Relaxed structures from a DFT study of interstitial Ti in HfO2 (P21/c)

They can include metastable forms and reference structures, such as a clean host or a free molecule. Learned potentials proposed many of the starting structures, and made any amorphous part.

A periodic cell (Hf24O48Ti), relaxed in r2SCAN:
73
Lattice="5.9776 -5.1817 -5.2301 5.9776 5.1817 -5.2301 3.3847 0 10.4407" pbc="T T T"
O 8.536 0.902 -7.059
Hf 10.293 -0.217 -6.897
Hf 7.306 -2.805 -6.32
Hf 7.318 2.35 -6.331
O 8.924 -1.582 -5.922
O 10.89 1.334 -5.431
O 6.165 -1.299 -5.113
O 11.246 -1.201 -5.142
O 6.231 3.896 -5.143
O 8.068 -3.579 -4.52
Ti 9.518 0.087 -4.461
O 8.069 1.694 -4.364
Hf 9.749 -2.515 -4.156
Hf 6.812 0.145 -3.678
Hf 12.085 0.228 -3.721
O 8.38 -1.158 -3.257
O 5.349 -3.868 -2.808
O 10.38 1.282 -2.839
O 5.26 1.319 -2.735
O 5.854 3.793 -2.561
O 5.727 -1.359 -2.491
O 10.829 -1.326 -2.547
O 2.531 0.924 -1.864
O 7.642 -4.298 -1.848
O 7.592 0.849 -1.811
O 12.735 0.852 -1.825
Hf 9.298 -0.258 -1.506
Hf 4.208 -0.213 -1.544
Hf 14.475 -0.243 -1.548
Hf 6.47 -2.803 -1.112
Hf 6.445 2.361 -1.105
O 3.023 -1.694 -0.792
O 8.149 3.462 -0.808
O 8.147 -1.708 -0.734
O 9.981 1.241 -0.142
O 4.882 1.256 -0.134
O 10.494 -1.275 0.101
O 5.384 -1.212 0.095
O 7.23 -3.456 0.775
O 7.189 1.717 0.79
O 12.29 1.683 0.767
Hf 8.929 -2.384 1.086
Hf 3.83 -2.304 1.061
Hf 8.928 2.781 1.066
Hf 0.912 0.178 1.486
Hf 6.049 0.206 1.519
Hf 11.128 0.19 1.512
O 2.629 -0.867 1.818
O 7.741 -0.886 1.815
O 12.82 -0.947 1.769
O 7.764 4.266 1.802
O 9.558 -3.872 2.47
O 4.478 1.284 2.515
O 9.571 1.31 2.479
O 4.94 -1.364 2.719
O 10.05 -1.34 2.717
O 10.069 3.821 2.711
O 6.781 0.871 3.4
Hf 3.36 -0.228 3.696
Hf 8.467 -0.236 3.694
Hf 5.578 -2.834 4.114
Hf 5.578 2.369 4.108
O 7.266 -1.738 4.398
O 7.298 3.448 4.385
O 9.117 -3.945 5.059
O 9.135 1.236 5.08
O 4.01 1.252 5.095
O 4.496 -1.273 5.322
O 6.333 1.684 5.968
Hf 8.013 -2.4 6.286
Hf 8.051 2.76 6.264
Hf 5.149 0.211 6.719
O 6.841 -0.896 7.014

A periodic cell (Hf48O96Ti, charge -2), relaxed in r2SCAN:
145
Lattice="-4.249 10.3634 -5.2171 -4.249 -10.3634 -5.2171 -6.8419 0 10.4537" pbc="T T T"
Hf -7.746 0.209 -8.908
O -8.762 -1.37 -7.71
O -6.838 -4.306 -7.048
O -6.922 0.826 -6.99
Hf -10.268 -0.207 -6.747
Hf -8.027 -2.815 -6.335
Hf -8.029 2.377 -6.331
O -6.293 3.464 -6.061
O -6.323 -1.738 -6.021
O -4.476 1.264 -5.379
O -4.651 -9.061 -5.312
O -4.488 -3.91 -5.345
O -9.589 1.252 -5.339
O -4.48 6.438 -5.343
O -9.106 -1.252 -5.162
O -7.3 -3.46 -4.421
O -7.263 1.746 -4.439
O -7.319 6.893 -4.417
Hf -10.64 -2.408 -4.186
Hf -5.547 2.82 -4.159
Hf -5.564 -7.551 -4.142
Hf -5.567 -2.381 -4.148
Hf -5.617 7.975 -4.127
Hf -8.41 0.215 -3.76
Hf -8.458 -4.989 -3.707
Hf -3.349 -4.947 -3.706
Hf -3.34 0.214 -3.702
Hf -8.477 5.386 -3.702
Hf -3.314 5.426 -3.723
O -11.822 -0.909 -3.463
O -6.695 -0.84 -3.464
O -6.744 -6.049 -3.43
O -6.743 4.311 -3.439
O -10.042 -3.889 -2.751
O -9.949 1.347 -2.786
O -4.906 1.337 -2.756
O -5.037 -8.973 -2.674
O -4.926 -3.844 -2.735
O -4.911 6.492 -2.746
O -9.397 -1.426 -2.635
O -4.407 -6.492 -2.512
O -4.424 -1.337 -2.507
O -9.544 3.847 -2.507
O -4.432 3.844 -2.507
O -7.705 -4.369 -1.829
O -2.62 -4.304 -1.794
O -7.704 0.849 -1.833
O -12.669 0.896 -1.772
O -2.608 0.874 -1.814
O -7.72 6.048 -1.817
Hf -10.905 -0.239 -1.696
Hf -6.002 4.952 -1.55
Hf -5.994 -5.413 -1.54
Hf -6 -0.226 -1.54
Hf -8.877 -2.849 -1.127
Hf -3.8 -2.803 -1.091
Hf -8.898 2.356 -1.08
Hf -3.777 2.375 -1.093
Hf -8.904 7.561 -1.098
O -7.1 -1.792 -0.866
O -7.178 -6.92 -0.813
O -2.111 -1.718 -0.82
O -12.276 -1.612 -0.767
O -7.179 3.451 -0.826
O -2.089 3.488 -0.821
O -7.179 8.623 -0.834
O -10.513 1.308 -0.159
O -10.446 -3.961 -0.118
O -5.353 -3.954 -0.123
O -5.368 1.25 -0.135
O -5.342 6.43 -0.15
O -9.706 -1.334 -0.023
O -9.975 -6.46 0.126
O -4.863 -6.453 0.102
O -4.865 -1.255 0.122
O -4.887 3.921 0.105
O -9.934 3.998 0.09
Ti -12.301 0.29 0.35
O -8.142 -8.656 0.808
O -8.123 -3.516 0.782
O -13.231 -3.449 0.791
O -8.184 1.709 0.781
O -3.084 1.751 0.812
O -8.135 6.889 0.779
Hf -11.444 -2.307 1.043
O -13.399 1.957 0.998
Hf -6.429 -7.556 1.072
Hf -6.454 -2.377 1.069
Hf -6.474 2.793 1.069
Hf -11.544 2.921 1.073
Hf -9.326 -4.975 1.533
Hf -9.435 0.147 1.457
Hf -4.232 0.227 1.514
Hf -9.319 5.433 1.527
O -7.606 -6.065 1.81
O -7.635 -0.91 1.804
O -2.522 -0.849 1.787
O -7.627 4.3 1.812
O -12.678 4.449 1.802
O -12.878 -0.98 1.881
O -11.053 1.274 2.379
O -10.858 -3.859 2.514
O -5.779 -3.846 2.488
O -5.816 1.333 2.483
O -10.876 6.542 2.51
O -10.411 -6.551 2.734
O -10.399 -1.343 2.745
O -5.32 -1.33 2.729
O -10.399 3.836 2.733
O -5.307 3.829 2.723
O -10.371 9.045 2.742
O -8.557 -4.294 3.416
O -3.517 0.849 3.425
O -8.64 0.876 3.377
O -8.559 6.093 3.411
Hf -11.957 -5.406 3.692
Hf -6.856 -5.395 3.689
Hf -12.025 -0.23 3.693
Hf -6.907 -0.211 3.666
Hf -11.977 4.995 3.706
Hf -6.868 4.962 3.698
Hf -9.762 -2.809 4.133
Hf -9.746 2.372 4.129
Hf -4.661 2.364 4.135
Hf -9.762 -8.055 4.222
Hf -9.737 7.6 4.181
O -8.045 -6.876 4.425
O -8.049 -1.7 4.43
O -8.041 3.458 4.43
O -6.227 -3.89 5.103
O -6.223 1.25 5.11
O -10.858 -6.402 5.331
O -10.856 -1.246 5.337
O -5.721 -1.244 5.344
O -10.827 3.935 5.339
O -10.974 9.044 5.359
O -9.031 -3.417 6.04
O -9.008 1.715 6.025
Hf -7.292 -2.356 6.317
Hf -7.277 2.79 6.33
Hf -5.046 0.2 6.769
O -8.456 -0.857 7.045
O -8.461 4.302 7.021
O -6.606 1.301 7.748
Hf -7.709 -0.217 8.953

A periodic cell (Hf24O48Ti, charge +1, atomic moments summing to 0.9 μB), relaxed in r2SCAN:
73
Lattice="5.9776 -5.1817 -5.2301 5.9776 5.1817 -5.2301 3.3847 0 10.4407" pbc="T T T"
O 8.505 0.862 -7.059
Hf 10.191 -0.204 -6.814
Hf 7.319 -2.806 -6.318
Hf 7.304 2.366 -6.34
O 9.107 -1.736 -6.045
O 10.856 1.179 -5.37
O 6.252 -1.259 -5.118
O 6.192 3.913 -5.127
O 11.514 -1.413 -4.927
O 8.037 1.713 -4.451
O 8.049 -3.463 -4.425
Hf 9.737 -2.384 -4.151
Hf 9.733 2.8 -4.168
Hf 6.879 0.203 -3.72
Hf 11.969 0.314 -3.714
O 8.615 -0.864 -3.433
O 5.31 1.335 -2.753
O 5.315 -3.85 -2.746
O 10.409 1.386 -2.746
O 5.807 -1.334 -2.515
O 10.939 -1.25 -2.451
O 5.799 3.84 -2.481
O 7.633 -4.316 -1.832
O 2.504 0.853 -1.783
O 7.628 0.865 -1.849
O 12.759 0.9 -1.84
Hf 4.219 -0.235 -1.536
Hf 9.331 -0.208 -1.54
Hf 14.461 -0.198 -1.545
Hf 6.458 -2.808 -1.118
Hf 6.447 2.339 -1.129
O 3.035 -1.739 -0.825
O 8.172 -1.729 -0.82
O 8.193 3.423 -0.845
O 10.039 1.249 -0.156
O 4.893 1.212 -0.13
O 5.337 -1.316 0.074
O 10.423 -1.255 0.159
O 7.292 1.562 0.718
O 7.148 -3.401 0.791
O 12.317 1.728 0.778
Hf 9.007 2.778 1.003
Hf 8.873 -2.384 1.119
Hf 5.996 0.104 1.493
Hf 0.891 0.212 1.514
Hf 11.145 0.219 1.497
O 12.868 -0.872 1.735
O 7.789 4.398 1.718
O 2.623 -0.861 1.785
O 7.715 -0.911 1.831
Ti 6.616 2.756 2.223
O 9.554 -3.841 2.523
O 9.609 1.318 2.462
O 4.555 1.421 2.5
O 4.931 -1.313 2.706
O 10.059 -1.334 2.733
O 10.057 3.849 2.712
O 6.808 0.957 3.341
Hf 3.347 -0.24 3.693
Hf 8.487 -0.206 3.674
Hf 5.611 -2.786 4.118
Hf 5.426 2.366 4.346
O 7.247 3.429 4.285
O 7.315 -1.692 4.413
O 9.137 -3.927 5.096
O 9.112 1.257 5.081
O 3.908 1.185 5.177
O 4.565 -1.255 5.302
O 6.317 1.695 6.079
Hf 8.052 -2.367 6.292
Hf 8.052 2.774 6.281
Hf 5.13 0.172 6.788
O 6.867 -0.882 7.028

A periodic cell (Hf24O48Ti, charge +3, atomic moments summing to 0.9 μB), relaxed in r2SCAN:
73
Lattice="5.9776 -5.1817 -5.2301 5.9776 5.1817 -5.2301 3.3847 0 10.4407" pbc="T T T"
Hf 10.476 -0.283 -7.045
O 8.475 0.777 -6.918
Hf 7.294 -2.81 -6.335
O 9.046 -1.642 -6.037
O 10.678 1.17 -5.318
O 11.346 -1.271 -5.162
O 6.248 3.931 -5.165
O 6.274 -1.219 -5.101
Ti 8.918 0.13 -5.142
O 8.098 -3.433 -4.437
O 8.03 1.689 -4.395
Hf 9.868 -2.525 -4.128
Hf 12.023 0.174 -3.677
O 8.603 -0.854 -3.51
Hf 6.643 0.195 -3.55
O 5.355 -3.861 -2.764
O 5.218 1.34 -2.672
O 10.39 1.309 -2.736
O 5.932 3.751 -2.609
O 5.761 -1.351 -2.476
O 10.882 -1.369 -2.529
O 7.593 -4.366 -1.811
O 7.594 0.806 -1.799
O 12.711 0.841 -1.804
O 2.48 0.865 -1.786
Hf 14.45 -0.201 -1.551
Hf 4.155 -0.241 -1.492
Hf 9.366 -0.216 -1.513
Hf 6.488 -2.808 -1.084
Hf 6.486 2.338 -1.055
O 8.178 -1.764 -0.872
O 3.028 -1.764 -0.788
O 8.192 3.411 -0.825
O 4.88 1.221 -0.084
O 9.993 1.225 -0.112
O 5.363 -1.296 0.12
O 10.469 -1.27 0.098
O 7.121 -3.458 0.783
O 7.194 1.71 0.82
O 12.289 1.712 0.85
Hf 8.909 -2.411 1.067
Hf 3.846 -2.315 1.136
Hf 8.919 2.795 1.078
Hf 0.99 0.222 1.458
Hf 6.061 0.172 1.545
Hf 11.097 0.173 1.499
O 12.883 -0.871 1.734
O 7.768 -0.889 1.792
O 2.673 -0.839 1.782
O 7.747 4.314 1.783
O 9.542 -3.849 2.479
O 4.469 1.283 2.522
O 9.6 1.331 2.506
O 4.954 -1.359 2.74
O 10.07 -1.345 2.709
O 10.043 3.856 2.694
O 6.776 0.838 3.422
Hf 3.366 -0.232 3.724
Hf 8.485 -0.229 3.689
Hf 5.591 2.347 4.13
Hf 10.629 2.455 4.098
Hf 5.584 -2.816 4.153
O 7.33 -1.758 4.412
O 7.316 3.43 4.369
O 9.154 -3.912 5.089
O 3.999 1.24 5.109
O 9.118 1.258 5.132
O 4.511 -1.273 5.337
O 6.311 1.722 6.017
Hf 8.039 2.762 6.223
Hf 8.014 -2.388 6.28
Hf 5.146 0.208 6.732
O 6.88 -0.859 7.026

A periodic cell (Hf48O96Ti, charge +3, atomic moments summing to 0.9 μB), relaxed in r2SCAN:
145
Lattice="-4.249 10.3634 -5.2171 -4.249 -10.3634 -5.2171 -6.8419 0 10.4537" pbc="T T T"
Hf -7.604 0.228 -8.909
O -8.681 -1.318 -7.707
O -6.857 -4.298 -7.01
O -6.859 0.888 -7.03
Hf -10.259 -0.214 -6.749
Hf -8.055 -2.805 -6.296
Hf -8.028 2.379 -6.294
O -6.314 3.471 -6.059
O -6.338 -1.704 -6.015
O -4.478 -9.077 -5.328
O -4.515 -3.895 -5.289
O -9.601 1.251 -5.334
O -4.495 1.261 -5.33
O -4.497 6.443 -5.334
O -9.152 -1.259 -5.093
O -7.327 -3.443 -4.394
O -7.3 1.733 -4.411
O -7.268 6.933 -4.416
Hf -5.604 -7.557 -4.128
Hf -10.699 -2.386 -4.118
Hf -5.628 -2.343 -4.131
Hf -5.562 2.799 -4.14
Hf -5.551 8.012 -4.125
Hf -8.375 5.402 -3.765
Hf -8.486 -4.963 -3.683
Hf -8.476 0.207 -3.688
Hf -3.371 0.237 -3.679
Hf -3.356 5.4 -3.681
Hf -3.604 -4.949 -3.546
O -6.742 -6.017 -3.408
O -11.88 -0.887 -3.4
O -6.76 -0.849 -3.404
O -6.698 4.337 -3.445
O -4.923 -9.012 -2.718
O -10.069 -3.851 -2.711
O -5.023 -3.798 -2.669
O -10.046 1.306 -2.712
O -4.931 1.343 -2.715
O -4.922 6.529 -2.713
O -9.417 3.753 -2.579
O -4.473 -6.497 -2.477
O -9.561 -1.351 -2.484
O -4.441 -1.321 -2.496
O -4.426 3.851 -2.486
O -7.779 -4.331 -1.76
O -2.651 -4.315 -1.802
O -7.726 0.843 -1.791
O -12.819 0.908 -1.794
O -2.616 0.886 -1.795
O -7.754 6.017 -1.805
Hf -6.079 -5.396 -1.471
Hf -11.122 -0.229 -1.524
Hf -6.001 -0.214 -1.511
Hf -6 4.964 -1.517
Hf -8.921 -2.802 -1.059
Hf -3.791 -2.76 -1.061
Hf -8.848 2.33 -1.068
Hf -3.79 2.388 -1.078
Hf -8.867 7.574 -1.083
O -7.194 -6.94 -0.817
O -12.3 -1.725 -0.794
O -7.189 -1.731 -0.789
O -2.062 -1.706 -0.805
O -7.169 3.449 -0.801
O -2.046 3.464 -0.795
O -7.19 8.62 -0.818
O -10.477 -3.936 -0.083
O -5.345 -3.92 -0.101
O -10.47 1.253 -0.093
O -5.352 1.259 -0.105
O -5.381 6.436 -0.107
O -9.982 -6.44 0.137
O -4.874 -6.434 0.088
O -9.99 -1.258 0.132
O -4.871 -1.252 0.119
O -9.993 3.923 0.087
O -4.868 3.93 0.127
O -8.153 -8.659 0.801
O -13.279 -3.453 0.824
O -13.246 1.74 0.813
O -8.151 1.708 0.819
O -3.05 1.735 0.823
O -8.229 6.901 0.795
O -8.165 -3.474 0.869
Hf -6.414 -7.632 1.028
Hf -11.571 -2.367 1.095
Hf -6.445 -2.372 1.076
Hf -11.48 2.67 1.114
Hf -6.424 2.799 1.097
Hf -9.364 -4.987 1.523
Hf -9.305 0.191 1.546
Hf -4.218 0.216 1.534
Hf -9.309 5.37 1.568
O -12.728 4.351 1.738
O -7.579 -6.071 1.772
O -12.731 -0.856 1.819
O -7.614 -0.883 1.826
O -2.496 -0.861 1.803
O -7.623 4.295 1.821
O -5.753 -3.864 2.474
O -10.867 -3.827 2.531
O -10.883 1.306 2.524
O -5.796 1.32 2.506
O -10.929 6.522 2.501
O -10.404 -6.506 2.748
O -5.31 -1.353 2.733
O -10.434 -1.316 2.737
O -10.461 3.828 2.724
O -5.314 3.838 2.735
O -10.418 9.048 2.747
Hf -6.598 -5.462 3.423
O -8.587 0.862 3.435
O -3.486 0.854 3.424
O -8.609 6.036 3.431
O -8.614 -4.385 3.547
Hf -11.996 -5.381 3.719
Hf -12.015 -0.2 3.715
Hf -6.876 -0.221 3.708
Hf -11.977 4.991 3.743
Hf -6.869 4.96 3.713
Hf -9.784 -7.995 4.138
Hf -9.845 -2.702 4.143
Hf -4.673 2.353 4.133
Hf -9.754 2.371 4.165
Hf -9.764 7.562 4.157
O -8.049 -6.809 4.432
O -8.074 -1.727 4.447
O -8.047 3.459 4.433
O -6.409 -3.997 5.141
O -6.226 1.244 5.125
Ti -8.182 -5.037 5.318
O -10.855 -1.251 5.347
O -5.742 -1.273 5.35
O -10.847 3.937 5.345
O -10.802 -6.381 5.365
O -10.844 9.127 5.35
O -9.048 -3.467 6.068
O -9.031 1.733 6.051
Hf -7.315 2.809 6.325
Hf -7.276 -2.277 6.364
Hf -5.076 0.232 6.761
O -8.466 4.33 7.049
O -8.494 -0.852 7.052
O -6.651 1.346 7.737
Hf -7.746 -0.193 8.945

A periodic cell (Hf24O48Ti, charge +4), relaxed in HSE06:
73
Lattice="5.9776 -5.1817 -5.2301 5.9776 5.1817 -5.2301 3.3847 0 10.4407" pbc="T T T"
Hf 10.54 -0.351 -7.091
O 8.474 0.772 -6.855
Hf 7.292 -2.78 -6.328
O 9.044 -1.507 -5.969
O 10.596 1.06 -5.309
O 11.408 -1.309 -5.194
O 6.246 3.936 -5.178
O 6.239 -1.226 -5.095
Ti 8.933 0.248 -5.108
O 8.106 -3.395 -4.438
O 8.019 1.633 -4.39
Hf 9.889 -2.502 -4.142
Hf 12.043 0.147 -3.667
O 8.612 -0.772 -3.573
Hf 6.581 0.161 -3.538
O 5.346 -3.886 -2.755
O 5.198 1.336 -2.663
O 10.397 1.328 -2.743
O 5.967 3.722 -2.656
O 5.738 -1.372 -2.469
O 10.862 -1.356 -2.548
O 7.585 -4.379 -1.824
O 7.582 0.773 -1.816
O 12.712 0.841 -1.812
O 2.483 0.896 -1.778
Hf 14.456 -0.189 -1.55
Hf 4.132 -0.242 -1.476
Hf 9.368 -0.193 -1.519
Hf 6.522 -2.801 -1.102
Hf 6.514 2.319 -1.053
O 8.194 -1.773 -0.903
O 3.018 -1.773 -0.751
O 8.217 3.394 -0.839
O 4.883 1.217 -0.077
O 9.998 1.222 -0.112
O 5.363 -1.322 0.123
O 10.457 -1.272 0.097
O 7.089 -3.462 0.763
O 7.216 1.695 0.807
O 12.288 1.684 0.853
Hf 8.902 -2.416 1.069
Hf 8.934 2.79 1.074
Hf 3.869 -2.276 1.171
Hf 1.006 0.239 1.436
Hf 6.067 0.181 1.548
Hf 11.088 0.158 1.504
O 7.763 -0.899 1.794
O 12.865 -0.916 1.776
O 2.678 -0.835 1.781
O 7.761 4.309 1.785
O 9.543 -3.838 2.487
O 4.469 1.298 2.524
O 9.617 1.33 2.506
O 4.958 -1.34 2.746
O 10.064 -1.338 2.713
O 10.046 3.863 2.69
O 6.781 0.853 3.41
Hf 3.371 -0.222 3.733
Hf 8.474 -0.232 3.691
Hf 5.579 2.352 4.125
Hf 10.615 2.469 4.082
Hf 5.582 -2.816 4.154
O 7.315 -1.757 4.422
O 7.303 3.446 4.372
O 9.168 -3.901 5.092
O 3.992 1.244 5.116
O 9.123 1.258 5.131
O 4.517 -1.27 5.338
O 6.312 1.708 5.995
Hf 8.034 2.744 6.195
Hf 7.994 -2.401 6.283
Hf 5.144 0.213 6.735
O 6.87 -0.866 7.048

A periodic cell (Hf24O48Ti, charge +3, net moment 1 μB), relaxed in HSE06:
73
Lattice="5.9776 -5.1817 -5.2301 5.9776 5.1817 -5.2301 3.3847 0 10.4407" pbc="T T T"
O 8.443 0.86 -7.011
Hf 10.118 -0.237 -6.713
Hf 7.296 2.386 -6.35
O 8.994 -1.772 -6.029
O 10.858 1.215 -5.306
O 6.23 -1.217 -5.17
O 11.319 -1.318 -5.122
O 6.381 4.041 -5.134
O 7.992 -3.472 -4.378
O 8.096 1.778 -4.44
Hf 9.794 -2.351 -4.102
Hf 9.873 2.685 -4.135
Hf 6.971 0.243 -3.771
Hf 12.022 0.169 -3.693
Hf 6.608 -4.935 -3.523
O 8.652 -0.83 -3.461
O 5.352 1.336 -2.749
O 10.442 1.302 -2.712
O 5.191 -3.803 -2.65
O 5.938 -1.405 -2.612
O 10.926 -1.346 -2.5
O 5.752 3.846 -2.489
O 7.587 -4.375 -1.797
Hf 4.526 -0.278 -1.768
O 7.589 0.823 -1.814
O 12.742 0.851 -1.813
O 2.455 0.792 -1.705
Hf 14.467 -0.194 -1.557
Hf 9.343 -0.22 -1.518
Hf 6.489 2.394 -1.091
Hf 6.486 -2.83 -1.049
O 8.173 3.428 -0.884
O 8.203 -1.768 -0.834
O 3.11 -1.655 -0.834
O 4.613 1.094 -0.071
O 9.972 1.254 -0.125
Ti 2.697 0.073 0.025
O 5.422 -1.298 0.055
O 10.491 -1.255 0.101
O 7.196 -3.472 0.816
O 7.094 1.734 0.77
O 12.272 1.756 0.794
Hf 8.909 -2.37 1.074
Hf 8.899 2.784 1.06
Hf 6.009 0.181 1.54
Hf 11.122 0.223 1.496
O 2.654 -0.812 1.703
O 7.733 -0.851 1.782
O 12.866 -0.832 1.788
O 7.758 4.301 1.789
O 9.584 -3.829 2.501
O 4.422 1.334 2.52
O 9.54 1.35 2.477
O 4.905 -1.354 2.696
O 10.029 -1.303 2.686
O 10.065 3.849 2.687
O 6.731 0.87 3.413
Hf 3.391 -0.193 3.708
Hf 8.455 -0.17 3.67
Hf 5.585 -2.816 4.128
Hf 10.602 -2.692 4.1
Hf 5.587 2.391 4.148
O 7.3 -1.718 4.378
O 7.365 3.446 4.419
O 9.085 -3.888 5.135
O 4.03 1.244 5.119
O 9.156 1.312 5.091
O 4.478 -1.253 5.319
O 6.322 1.74 6.081
Hf 8.019 -2.379 6.235
Hf 8.013 2.802 6.28
Hf 5.122 0.193 6.728
O 6.909 -0.831 6.992

A periodic cell (Hf24O48Ti, charge +2), relaxed in HSE06:
73
Lattice="5.9776 -5.1817 -5.2301 5.9776 5.1817 -5.2301 3.3847 0 10.4407" pbc="T T T"
O 8.442 0.841 -7.019
Hf 10.145 -0.229 -6.733
Hf 7.291 2.368 -6.346
O 9.009 -1.759 -6.044
O 10.851 1.229 -5.312
O 6.235 -1.23 -5.161
O 11.332 -1.282 -5.125
O 6.339 3.982 -5.137
O 8.01 -3.425 -4.366
O 8.079 1.76 -4.43
Hf 9.795 -2.364 -4.121
Hf 9.855 2.69 -4.135
Hf 6.947 0.229 -3.743
Hf 12.021 0.177 -3.696
Hf 6.688 -4.948 -3.55
O 8.652 -0.823 -3.456
O 5.207 -3.804 -2.663
O 5.351 1.346 -2.75
O 10.443 1.305 -2.715
O 5.916 -1.391 -2.585
O 10.927 -1.348 -2.505
O 5.759 3.841 -2.492
O 7.59 -4.363 -1.773
O 7.597 0.832 -1.802
O 12.741 0.845 -1.807
Hf 4.448 -0.241 -1.714
O 2.466 0.82 -1.737
Hf 14.468 -0.199 -1.553
Hf 9.341 -0.22 -1.524
Hf 6.463 -2.813 -1.064
Hf 6.458 2.38 -1.08
O 3.089 -1.721 -0.857
O 8.17 3.427 -0.866
O 8.194 -1.761 -0.833
O 4.715 1.183 -0.087
O 9.983 1.254 -0.126
Ti 2.623 0.027 0.004
O 5.391 -1.28 0.074
O 10.485 -1.258 0.099
O 7.179 -3.454 0.822
O 7.124 1.738 0.79
O 12.28 1.754 0.8
Hf 8.899 -2.371 1.073
Hf 8.902 2.788 1.058
Hf 6.002 0.194 1.53
Hf 11.126 0.219 1.496
O 2.658 -0.837 1.734
O 7.731 -0.847 1.777
O 12.866 -0.837 1.774
O 7.764 4.314 1.784
O 9.576 -3.827 2.496
O 4.423 1.328 2.518
O 9.54 1.347 2.476
O 4.918 -1.357 2.706
O 10.029 -1.305 2.689
O 10.066 3.85 2.691
O 6.728 0.862 3.417
Hf 3.383 -0.206 3.708
Hf 8.451 -0.181 3.67
Hf 5.594 -2.815 4.13
Hf 10.619 -2.694 4.105
Hf 5.586 2.389 4.145
O 7.315 -1.734 4.377
O 7.353 3.443 4.406
O 9.105 -3.903 5.124
O 4.023 1.244 5.118
O 9.143 1.28 5.092
O 4.487 -1.251 5.319
O 6.322 1.745 6.065
Hf 8.036 -2.38 6.26
Hf 8.035 2.808 6.278
Hf 5.133 0.203 6.725
O 6.908 -0.828 6.972

A periodic cell (Hf24O48Ti, charge +1, net moment 1 μB), relaxed in HSE06:
73
Lattice="5.9776 -5.1817 -5.2301 5.9776 5.1817 -5.2301 3.3847 0 10.4407" pbc="T T T"
O 8.439 0.831 -7.025
Hf 10.155 -0.222 -6.728
Hf 7.26 -2.749 -6.316
Hf 7.294 2.361 -6.344
O 9.01 -1.745 -6.031
O 10.852 1.236 -5.308
O 6.235 -1.235 -5.167
O 11.338 -1.268 -5.118
O 6.327 3.963 -5.131
O 8.079 1.745 -4.445
O 7.999 -3.393 -4.341
Hf 9.832 2.749 -4.156
Hf 9.79 -2.36 -4.124
Hf 6.938 0.223 -3.747
Hf 12.011 0.198 -3.699
Hf 6.715 -4.959 -3.541
O 8.656 -0.812 -3.451
O 5.365 1.35 -2.764
O 5.203 -3.802 -2.655
O 10.441 1.33 -2.719
O 5.912 -1.387 -2.594
O 10.926 -1.345 -2.504
O 5.744 3.834 -2.477
O 7.592 -4.349 -1.75
O 7.601 0.841 -1.802
O 12.737 0.847 -1.805
O 2.553 0.876 -1.812
Hf 4.407 -0.225 -1.715
Hf 9.341 -0.213 -1.528
Hf 14.473 -0.198 -1.547
Hf 6.451 -2.798 -1.069
Hf 6.446 2.374 -1.075
O 3.097 -1.752 -0.874
O 8.201 -1.755 -0.832
O 8.158 3.432 -0.832
O 4.745 1.211 -0.099
O 9.979 1.255 -0.125
Ti 2.622 0.022 0.02
O 5.428 -1.282 0.064
O 10.49 -1.257 0.097
O 7.186 -3.451 0.826
O 7.132 1.733 0.798
O 12.278 1.746 0.795
Hf 8.906 -2.375 1.073
Hf 8.898 2.794 1.067
Hf 5.993 0.191 1.52
Hf 11.128 0.213 1.498
O 2.565 -0.903 1.818
O 7.736 -0.849 1.774
O 12.863 -0.844 1.775
O 7.757 4.316 1.793
O 9.576 -3.846 2.502
O 4.413 1.323 2.509
O 9.542 1.34 2.475
O 4.921 -1.337 2.698
O 10.034 -1.331 2.692
O 10.072 3.852 2.696
O 6.734 0.861 3.408
Hf 3.364 -0.219 3.708
Hf 8.459 -0.199 3.668
Hf 5.588 -2.812 4.128
Hf 5.589 2.381 4.136
O 7.309 -1.736 4.371
O 7.348 3.445 4.401
O 9.082 -3.904 5.125
O 4.027 1.245 5.117
O 9.135 1.27 5.086
O 4.485 -1.254 5.317
O 6.331 1.742 6.037
Hf 8.05 -2.391 6.262
Hf 8.043 2.812 6.277
Hf 5.149 0.212 6.728
O 6.903 -0.844 6.949

A periodic cell (Hf24O48Ti), relaxed in HSE06:
73
Lattice="5.9776 -5.1817 -5.2301 5.9776 5.1817 -5.2301 3.3847 0 10.4407" pbc="T T T"
O 8.449 0.851 -7.035
Hf 10.168 -0.21 -6.723
Hf 7.28 -2.794 -6.288
Hf 7.291 2.355 -6.333
O 9.01 -1.73 -6.023
O 10.864 1.244 -5.318
O 6.228 -1.228 -5.177
O 11.349 -1.247 -5.118
O 6.261 3.936 -5.119
O 8.083 1.75 -4.47
O 7.98 -3.339 -4.303
Hf 9.788 -2.337 -4.124
Hf 6.942 0.236 -3.765
Hf 11.999 0.223 -3.7
Hf 6.731 -4.963 -3.575
O 8.669 -0.777 -3.459
O 5.369 1.346 -2.775
O 5.208 -3.804 -2.664
O 10.454 1.346 -2.711
O 5.92 -1.391 -2.619
O 10.926 -1.35 -2.505
O 5.728 3.835 -2.471
O 7.601 -4.368 -1.764
O 7.601 0.844 -1.808
O 2.599 0.879 -1.801
O 12.748 0.864 -1.809
Hf 4.424 -0.229 -1.696
Hf 9.344 -0.203 -1.536
Hf 14.464 -0.208 -1.538
Hf 6.471 -2.813 -1.096
Hf 6.437 2.372 -1.075
O 8.237 -1.776 -0.856
O 3.08 -1.7 -0.859
O 8.148 3.431 -0.805
O 4.747 1.259 -0.118
O 9.971 1.252 -0.119
O 5.553 -1.301 0.002
O 10.496 -1.256 0.1
Ti 2.747 0.057 0.113
O 7.212 -3.474 0.808
O 7.122 1.722 0.795
O 12.278 1.736 0.793
Hf 3.869 -2.343 1.035
Hf 8.914 -2.375 1.071
Hf 8.878 2.79 1.078
Hf 5.941 0.171 1.491
Hf 11.123 0.21 1.502
O 7.72 -0.874 1.771
O 12.849 -0.852 1.783
O 7.745 4.308 1.808
O 2.482 -0.965 1.862
O 9.588 -3.864 2.512
O 4.378 1.312 2.489
O 9.538 1.333 2.475
O 4.927 -1.327 2.71
O 10.033 -1.348 2.694
O 10.067 3.848 2.714
O 6.723 0.864 3.388
Hf 3.351 -0.237 3.711
Hf 8.449 -0.214 3.652
Hf 5.576 -2.817 4.131
Hf 5.581 2.365 4.13
O 7.289 -1.724 4.382
O 7.316 3.448 4.405
O 9.052 -3.901 5.125
O 4.029 1.232 5.117
O 9.123 1.267 5.073
O 4.476 -1.265 5.334
O 6.327 1.724 6.029
Hf 8.056 -2.385 6.259
Hf 8.033 2.815 6.285
Hf 5.156 0.202 6.741
O 6.898 -0.861 6.971
